Relaxed structures: LaPd2GeSb

In LaPd2GeSb, one Ge atom in 6 was replaced by Si, Sn or Pb. All runs used one cell of 30 atoms, in which the atoms and the lattice relaxed.

LaPd2GeSb (Cmme), relaxed in r2SCAN:
{"group": "Cmme", "cell": {"a": 6.362, "b": 6.37, "c": 10.413}, "sites": [["Ge", "4b", 0.25, 0, 0.5], ["La", "4g", 0, 0.25, 0.7379], ["Pd", "4a", 0.25, 0, 0], ["Pd", "4g", 0, 0.25, 0.3913], ["Sb", "4g", 0, 0.25, 0.139]]}

LaPd2GeSb (Cmme), relaxed in PBEsol:
{"group": "Cmme", "cell": {"a": 6.296, "b": 6.31, "c": 10.319}, "sites": [["Ge", "4b", 0.25, 0, 0.5], ["La", "4g", 0, 0.25, 0.7382], ["Pd", "4a", 0.25, 0, 0], ["Pd", "4g", 0, 0.25, 0.3905], ["Sb", "4g", 0, 0.25, 0.1393]]}

LaPd2GeSb (started in Cmme), relaxed in HSE06:
{"group": "P4/nmm", "origin": 2, "cell": {"a": 4.487, "c": 10.38}, "sites": [["Ge", "2b", 0.25, 0.75, 0.5], ["La", "2c", 0.25, 0.25, 0.7393], ["Pd", "2a", 0.25, 0.75, 0], ["Pd", "2c", 0.25, 0.25, 0.3914], ["Sb", "2c", 0.25, 0.25, 0.1389]]}

Si substituting for Ge in LaPd2GeSb (Cmme), 1 in 6, relaxed in r2SCAN:
{"group": "C222", "cell": {"a": 6.35, "b": 19.074, "c": 10.404}, "sites": [["Ge", "2c", 0, 0.5, 0.5], ["Ge", "4h", 0, 0.1665, 0.5], ["Ge", "4h", 0, 0.3352, 0.5], ["La", "4k", 0.25, 0.25, 0.2636], ["La", "8l", 0.2493, 0.4166, 0.7378], ["Pd", "2a", 0, 0, 0], ["Pd", "2b", 0, 0.5, 0], ["Pd", "4g", 0, 0.1667, 0], ["Pd", "4g", 0, 0.3333, 0], ["Pd", "4k", 0.25, 0.25, 0.6074], ["Pd", "8l", 0.2427, 0.0807, 0.3932], ["Sb", "4k", 0.25, 0.25, 0.8603], ["Sb", "8l", 0.2496, 0.0834, 0.1398], ["Si", "2d", 0, 0, 0.5]]}

Si substituting for Ge in LaPd2GeSb (Cmme), 1 in 6, relaxed in PBEsol:
{"group": "C222", "cell": {"a": 6.287, "b": 18.9, "c": 10.302}, "sites": [["Ge", "2c", 0, 0.5, 0.5], ["Ge", "4h", 0, 0.1665, 0.5], ["Ge", "4h", 0, 0.335, 0.5], ["La", "4k", 0.25, 0.25, 0.263], ["La", "8l", 0.2495, 0.4167, 0.738], ["Pd", "2a", 0, 0, 0], ["Pd", "2b", 0, 0.5, 0], ["Pd", "4g", 0, 0.1666, 0], ["Pd", "4g", 0, 0.3333, 0], ["Pd", "4k", 0.25, 0.25, 0.6081], ["Pd", "8l", 0.2432, 0.0809, 0.3926], ["Sb", "4k", 0.25, 0.25, 0.8602], ["Sb", "8l", 0.2497, 0.0834, 0.1401], ["Si", "2d", 0, 0, 0.5]]}

Si substituting for Ge in LaPd2GeSb (Cmme), 1 in 6, relaxed in HSE06:
{"group": "C222", "cell": {"a": 6.333, "b": 18.996, "c": 10.362}, "sites": [["Ge", "2c", 0, 0.5, 0.5], ["Ge", "4h", 0, 0.1665, 0.5], ["Ge", "4h", 0, 0.3352, 0.5], ["La", "4k", 0.25, 0.25, 0.2619], ["La", "8l", 0.2494, 0.4166, 0.7391], ["Pd", "2a", 0, 0, 0], ["Pd", "2b", 0, 0.5, 0], ["Pd", "4g", 0, 0.1667, 0], ["Pd", "4g", 0, 0.3333, 0], ["Pd", "4k", 0.25, 0.25, 0.6067], ["Pd", "8l", 0.2428, 0.0808, 0.3939], ["Sb", "4k", 0.25, 0.25, 0.8604], ["Sb", "8l", 0.2495, 0.0833, 0.1398], ["Si", "2d", 0, 0, 0.5]]}

Sn substituting for Ge in LaPd2GeSb (Cmme), 1 in 6, relaxed in r2SCAN:
{"group": "C222", "cell": {"a": 6.388, "b": 19.183, "c": 10.464}, "sites": [["Ge", "2c", 0, 0.5, 0.5], ["Ge", "4h", 0, 0.1664, 0.5], ["Ge", "4h", 0, 0.3308, 0.5], ["La", "4k", 0.25, 0.25, 0.2608], ["La", "8l", 0.247, 0.4154, 0.7428], ["Pd", "2a", 0, 0, 0], ["Pd", "2b", 0, 0.5, 0], ["Pd", "4g", 0, 0.1671, 0], ["Pd", "4g", 0, 0.3331, 0], ["Pd", "4k", 0.25, 0.25, 0.6097], ["Pd", "8l", 0.2389, 0.4132, 0.3872], ["Sb", "4k", 0.25, 0.25, 0.8612], ["Sb", "8l", 0.2495, 0.0834, 0.1371], ["Sn", "2d", 0, 0, 0.5]]}

Sn substituting for Ge in LaPd2GeSb (Cmme), 1 in 6, relaxed in PBEsol:
{"group": "C222", "cell": {"a": 6.322, "b": 19.004, "c": 10.37}, "sites": [["Ge", "2c", 0, 0.5, 0.5], ["Ge", "4h", 0, 0.1666, 0.5], ["Ge", "4h", 0, 0.3306, 0.5], ["La", "4k", 0.25, 0.25, 0.2602], ["La", "8l", 0.2472, 0.4154, 0.7426], ["Pd", "2a", 0, 0, 0], ["Pd", "2b", 0, 0.5, 0], ["Pd", "4g", 0, 0.1669, 0], ["Pd", "4g", 0, 0.3332, 0], ["Pd", "4k", 0.25, 0.25, 0.6109], ["Pd", "8l", 0.2389, 0.4131, 0.3867], ["Sb", "4k", 0.25, 0.25, 0.8615], ["Sb", "8l", 0.2495, 0.0833, 0.1375], ["Sn", "2d", 0, 0, 0.5]]}

Sn substituting for Ge in LaPd2GeSb (Cmme), 1 in 6, relaxed in HSE06:
{"group": "C222", "cell": {"a": 6.372, "b": 19.111, "c": 10.427}, "sites": [["Ge", "2c", 0, 0.5, 0.5], ["Ge", "4h", 0, 0.1665, 0.5], ["Ge", "4h", 0, 0.3308, 0.5], ["La", "4k", 0.25, 0.25, 0.2593], ["La", "8l", 0.2472, 0.4154, 0.7442], ["Pd", "2a", 0, 0, 0], ["Pd", "2b", 0, 0.5, 0], ["Pd", "4g", 0, 0.167, 0], ["Pd", "4g", 0, 0.333, 0], ["Pd", "4k", 0.25, 0.25, 0.6096], ["Pd", "8l", 0.239, 0.4132, 0.3874], ["Sb", "4k", 0.25, 0.25, 0.8615], ["Sb", "8l", 0.2497, 0.0834, 0.1369], ["Sn", "2d", 0, 0, 0.5]]}

Pb substituting for Ge in LaPd2GeSb (Cmme), 1 in 6, relaxed in r2SCAN:
{"group": "C222", "cell": {"a": 6.41, "b": 19.247, "c": 10.46}, "sites": [["Ge", "2c", 0, 0.5, 0.5], ["Ge", "4h", 0, 0.1673, 0.5], ["Ge", "4h", 0, 0.3287, 0.5], ["La", "4k", 0.25, 0.25, 0.2585], ["La", "8l", 0.2463, 0.4149, 0.7441], ["Pb", "2d", 0, 0, 0.5], ["Pd", "2a", 0, 0, 0], ["Pd", "2b", 0, 0.5, 0], ["Pd", "4g", 0, 0.1668, 0], ["Pd", "4g", 0, 0.3335, 0], ["Pd", "4k", 0.25, 0.25, 0.6117], ["Pd", "8l", 0.2327, 0.4106, 0.3857], ["Sb", "4k", 0.25, 0.25, 0.8627], ["Sb", "8l", 0.2494, 0.0832, 0.1366]]}

Pb substituting for Ge in LaPd2GeSb (Cmme), 1 in 6, relaxed in PBEsol:
{"group": "C222", "cell": {"a": 6.343, "b": 19.059, "c": 10.372}, "sites": [["Ge", "2c", 0, 0.5, 0.5], ["Ge", "4h", 0, 0.1673, 0.5], ["Ge", "4h", 0, 0.3287, 0.5], ["La", "4k", 0.25, 0.25, 0.2583], ["La", "8l", 0.2466, 0.4149, 0.744], ["Pb", "2d", 0, 0, 0.5], ["Pd", "2a", 0, 0, 0], ["Pd", "2b", 0, 0.5, 0], ["Pd", "4g", 0, 0.1667, 0], ["Pd", "4g", 0, 0.3336, 0], ["Pd", "4k", 0.25, 0.25, 0.6127], ["Pd", "8l", 0.2331, 0.4108, 0.3852], ["Sb", "4k", 0.25, 0.25, 0.8628], ["Sb", "8l", 0.2493, 0.0831, 0.1368]]}

Pb substituting for Ge in LaPd2GeSb (Cmme), 1 in 6, relaxed in HSE06:
{"group": "C222", "cell": {"a": 6.394, "b": 19.169, "c": 10.435}, "sites": [["Ge", "2c", 0, 0.5, 0.5], ["Ge", "4h", 0, 0.1675, 0.5], ["Ge", "4h", 0, 0.3287, 0.5], ["La", "4k", 0.25, 0.25, 0.2571], ["La", "8l", 0.2467, 0.415, 0.7456], ["Pb", "2d", 0, 0, 0.5], ["Pd", "2a", 0, 0, 0], ["Pd", "2b", 0, 0.5, 0], ["Pd", "4g", 0, 0.1666, 0], ["Pd", "4g", 0, 0.3335, 0], ["Pd", "4k", 0.25, 0.25, 0.6121], ["Pd", "8l", 0.233, 0.4108, 0.3857], ["Sb", "4k", 0.25, 0.25, 0.8631], ["Sb", "8l", 0.2496, 0.0832, 0.1364]]}
